Relaxed structures: InGaAs2

One point defect at a time was put into InGaAs2: In-on-Ga antisite (site 1 of 3); As vacancy (site 3 of 6). The perfect cell has 24 atoms. Its lattice was held, and the atoms relaxed.

InGaAs2 (P1), relaxed in PBEsol (GPAW):
24
Lattice="0 8.3076 0 2.42 4.1538 -6.8045 -8.3948 -2.0769 -6.7779" pbc="T T T"
As -5.884 2.076 -11.11
As -5.884 6.23 -11.11
Ga -3.563 6.231 -10.224
Ga -3.563 10.385 -10.224
As -3.609 2.077 -7.764
As -3.609 6.231 -7.764
As 0.132 4.153 -7.689
As 0.132 8.307 -7.689
As -7.279 0.001 -7.566
As -7.279 4.154 -7.566
Ga -8.387 2.077 -6.777
Ga -8.387 6.23 -6.777
In -1.18 6.23 -6.821
In -1.18 10.383 -6.821
In -4.803 -0.001 -6.747
In -4.803 4.153 -6.747
As -1.309 2.079 -4.2
As -1.309 6.232 -4.2
As -4.775 0.001 -4.118
As -4.775 4.155 -4.118
Ga -2.409 0.001 -3.355
Ga -2.409 4.155 -3.355
In 1.205 6.229 -3.409
In 1.205 10.383 -3.409

A neutral In-on-Ga antisite (site 1 of 3) in InGaAs2 (P1), 24-atom cell, relaxed in PBEsol (GPAW):
24
Lattice="0 8.3076 0 2.42 4.1538 -6.8045 -8.3948 -2.0769 -6.7779" pbc="T T T"
As -5.888 6.23 -11.113
As -5.863 2.077 -11.001
Ga -3.569 6.232 -10.227
Ga -3.535 10.383 -10.194
As -3.641 6.238 -7.769
As -3.568 2.069 -7.745
As 0.018 4.163 -7.736
As 0.135 8.299 -7.69
As -7.235 0.087 -7.601
As -7.221 4.067 -7.594
In -4.796 0.018 -6.754
Ga -8.392 2.075 -6.776
In -8.386 6.23 -6.778
In -1.221 6.249 -6.824
In -1.165 10.365 -6.804
In -4.77 4.134 -6.741
As -1.307 2.078 -4.192
As -1.314 6.234 -4.202
As -4.792 0.004 -4.137
As -4.772 4.152 -4.115
Ga -2.435 0.002 -3.385
Ga -2.408 4.155 -3.354
In 1.2 6.232 -3.414
In 1.204 10.38 -3.415

A neutral As vacancy (site 3 of 6) in InGaAs2 (P1), 24-atom cell, relaxed in PBEsol (GPAW):
23
Lattice="0 8.3076 0 2.42 4.1538 -6.8045 -8.3948 -2.0769 -6.7779" pbc="T T T"
Ga -6.013 6.242 -13.47
As -5.997 6.221 -10.999
In -7.054 0.344 -10.278
In -6.886 3.684 -10.302
Ga -3.634 6.256 -10.231
Ga -3.602 2.154 -10.085
As -3.606 6.226 -7.753
As 0.042 4.149 -7.711
As 0.123 8.3 -7.693
As -7.295 0.058 -7.599
As -3.674 2.097 -7.641
As -7.267 4.078 -7.628
In -1.191 6.259 -6.761
In -1.19 10.344 -6.782
In -4.839 -0.048 -6.718
In -4.844 4.217 -6.667
As -1.279 2.097 -4.161
As -4.814 0.016 -4.096
As -1.166 6.191 -4.141
As -4.856 4.218 -4.047
Ga -2.425 4.183 -3.371
Ga -2.359 8.272 -3.387
Ga 0.006 8.288 -0.503
